Relaxed structures: Sr3Al2Ge4

In Sr3Al2Ge4, one Al atom in 6 was replaced by Zn, Hg or Tl. All runs used one cell of 27 atoms, in which the atoms and the lattice relaxed.

Zn substituting for Al in Sr3Al2Ge4 (C2/m), 1 in 6, relaxed in r2SCAN:
27
Lattice="3.0624 0 -8.3405 6.3057 -6.2855 0.0059 -6.3057 -6.2855 -0.0059" pbc="T T T"
Ge -0.736 -8.386 -7.856
Ge 5.575 -6.285 -7.864
Ge -0.736 -4.185 -7.856
Sr 0.79 -10.483 -5.727
Sr 0.735 -6.285 -5.689
Sr 0.79 -2.088 -5.727
Al -1.739 -8.386 -5.379
Al 4.569 -6.285 -5.393
Al -1.739 -4.185 -5.379
Ge 3.2 -8.371 -5.073
Ge -3.092 -6.285 -5.121
Ge 3.2 -4.2 -5.073
Ge -0.144 -8.398 -3.276
Ge 6.162 -6.285 -3.269
Ge -0.144 -4.173 -3.276
Al 4.815 -8.379 -2.949
Zn -1.468 -6.285 -2.876
Al 4.815 -4.192 -2.949
Sr 2.334 -10.512 -2.626
Sr 2.265 -6.285 -2.621
Sr 2.334 -2.059 -2.626
Ge 3.771 -8.383 -0.483
Ge -2.54 -6.285 -0.456
Ge 3.771 -4.188 -0.483
Sr -0.017 -8.374 -0.024
Sr 6.3 -6.285 -0.006
Sr -0.017 -4.197 -0.024

Zn substituting for Al in Sr3Al2Ge4 (C2/m), 1 in 6, relaxed in PBEsol:
27
Lattice="2.9818 0 -8.2742 6.1715 -6.2831 0.0175 -6.1715 -6.2831 -0.0175" pbc="T T T"
Ge -0.728 -8.382 -7.798
Ge 5.446 -6.283 -7.789
Ge -0.728 -4.184 -7.798
Sr 0.75 -10.479 -5.693
Sr 0.699 -6.283 -5.66
Sr 0.75 -2.087 -5.693
Al -1.722 -8.387 -5.35
Al -1.722 -4.18 -5.35
Al 4.45 -6.283 -5.346
Ge -3.071 -6.283 -5.064
Ge 3.074 -8.368 -5.014
Ge 3.074 -4.198 -5.014
Ge -0.108 -8.387 -3.263
Ge -0.108 -4.179 -3.263
Ge 6.069 -6.283 -3.244
Al 4.717 -8.377 -2.914
Zn -1.438 -6.283 -2.873
Al 4.717 -4.19 -2.914
Sr 2.283 -10.504 -2.593
Sr 2.225 -6.283 -2.587
Sr 2.283 -2.062 -2.593
Ge 3.689 -8.379 -0.477
Ge -2.479 -6.283 -0.475
Ge 3.689 -4.187 -0.477
Sr -0.013 -8.371 -0.021
Sr 6.169 -6.283 0.011
Sr -0.013 -4.195 -0.021

Hg substituting for Al in Sr3Al2Ge4 (C2/m), 1 in 6, relaxed in r2SCAN:
27
Lattice="3.0932 0 -8.4106 6.3219 -6.3176 -0.0111 -6.3219 -6.3176 0.0111" pbc="T T T"
Ge -0.766 -8.456 -7.908
Ge 5.596 -6.318 -7.949
Ge -0.766 -4.179 -7.908
Sr 0.821 -10.56 -5.804
Sr 0.821 -2.075 -5.804
Sr 0.711 -6.318 -5.667
Al 4.59 -6.318 -5.452
Al -1.737 -8.453 -5.426
Al -1.737 -4.182 -5.426
Ge -3.069 -6.318 -5.232
Ge 3.21 -8.404 -5.126
Ge 3.21 -4.231 -5.126
Ge -0.063 -8.543 -3.352
Ge -0.063 -4.092 -3.352
Ge 6.191 -6.318 -3.331
Al 4.83 -8.398 -3.002
Al 4.83 -4.237 -3.002
Sr 2.369 -10.582 -2.654
Hg -1.342 -6.318 -2.674
Sr 2.369 -2.053 -2.654
Sr 2.289 -6.318 -2.642
Ge 3.772 -8.429 -0.514
Ge 3.772 -4.207 -0.514
Ge -2.622 -6.318 -0.294
Sr 6.293 -6.318 -0.072
Sr -0.036 -8.41 -0.027
Sr -0.036 -4.225 -0.027

Hg substituting for Al in Sr3Al2Ge4 (C2/m), 1 in 6, relaxed in PBEsol:
27
Lattice="3.0098 0 -8.3364 6.1817 -6.3194 0.0001 -6.1817 -6.3194 -0.0001" pbc="T T T"
Ge 5.462 -6.319 -7.863
Ge -0.757 -8.458 -7.838
Ge -0.757 -4.181 -7.838
Sr 0.779 -10.567 -5.763
Sr 0.779 -2.072 -5.763
Sr 0.678 -6.319 -5.64
Al -1.711 -8.463 -5.382
Al 4.462 -6.319 -5.4
Al -1.711 -4.176 -5.382
Ge -3.037 -6.319 -5.165
Ge 3.077 -8.41 -5.059
Ge 3.077 -4.229 -5.059
Ge -0.011 -8.537 -3.338
Ge 6.088 -6.319 -3.303
Ge -0.011 -4.102 -3.338
Al 4.73 -8.407 -2.959
Al 4.73 -4.231 -2.959
Hg -1.324 -6.319 -2.71
Sr 2.31 -10.584 -2.613
Sr 2.252 -6.319 -2.606
Sr 2.31 -2.055 -2.613
Ge 3.68 -8.432 -0.507
Ge 3.68 -4.206 -0.507
Ge -2.558 -6.319 -0.319
Sr 6.153 -6.319 -0.054
Sr -0.035 -8.41 -0.03
Sr -0.035 -4.229 -0.03

Tl substituting for Al in Sr3Al2Ge4 (C2/m), 1 in 6, relaxed in r2SCAN:
27
Lattice="3.1546 0 -8.4262 6.3945 -6.2942 -0.0304 -6.3945 -6.2942 0.0304" pbc="T T T"
Sr 3.137 -8.39 -8.424
Sr 3.137 -4.198 -8.424
Ge 5.659 -6.294 -7.989
Ge -0.759 -8.423 -7.93
Ge -0.759 -4.165 -7.93
Sr 0.842 -10.515 -5.818
Sr 0.842 -2.073 -5.818
Sr 0.779 -6.294 -5.672
Al -1.727 -8.431 -5.471
Al 4.675 -6.294 -5.478
Al -1.727 -4.158 -5.471
Ge -3.085 -6.294 -5.235
Ge 3.285 -8.377 -5.134
Ge 3.285 -4.211 -5.134
Ge -0.051 -8.505 -3.351
Ge -0.051 -4.083 -3.351
Ge 6.279 -6.294 -3.35
Al 4.885 -8.369 -2.995
Al 4.885 -4.219 -2.995
Tl -1.505 -6.294 -2.773
Sr 2.352 -10.489 -2.643
Sr 2.343 -6.294 -2.639
Sr 2.352 -2.1 -2.643
Ge 3.855 -8.39 -0.504
Ge 3.855 -4.199 -0.504
Ge -2.605 -6.294 -0.226
Sr 6.383 -6.294 -0.095

Tl substituting for Al in Sr3Al2Ge4 (C2/m), 1 in 6, relaxed in PBEsol:
27
Lattice="3.0595 0 -8.3714 6.2373 -6.3064 -0.0168 -6.2373 -6.3064 0.0168" pbc="T T T"
Sr 3.039 -8.404 -8.37
Sr 3.039 -4.209 -8.37
Ge -0.747 -8.441 -7.871
Ge 5.514 -6.306 -7.923
Ge -0.747 -4.171 -7.871
Sr 0.798 -10.539 -5.791
Sr 0.798 -2.074 -5.791
Sr 0.734 -6.306 -5.657
Al -1.705 -8.451 -5.429
Al 4.531 -6.306 -5.437
Al -1.705 -4.162 -5.429
Ge -3.055 -6.306 -5.204
Ge 3.139 -8.396 -5.085
Ge 3.139 -4.217 -5.085
Ge 0.002 -8.525 -3.345
Ge 6.154 -6.306 -3.323
Ge 0.002 -4.088 -3.345
Al 4.768 -8.391 -2.966
Al 4.768 -4.222 -2.966
Tl -1.442 -6.306 -2.781
Sr 2.299 -10.52 -2.61
Sr 2.293 -6.306 -2.614
Sr 2.299 -2.093 -2.61
Ge 3.745 -8.408 -0.506
Ge 3.745 -4.205 -0.506
Ge -2.556 -6.306 -0.253
Sr 6.22 -6.306 -0.081
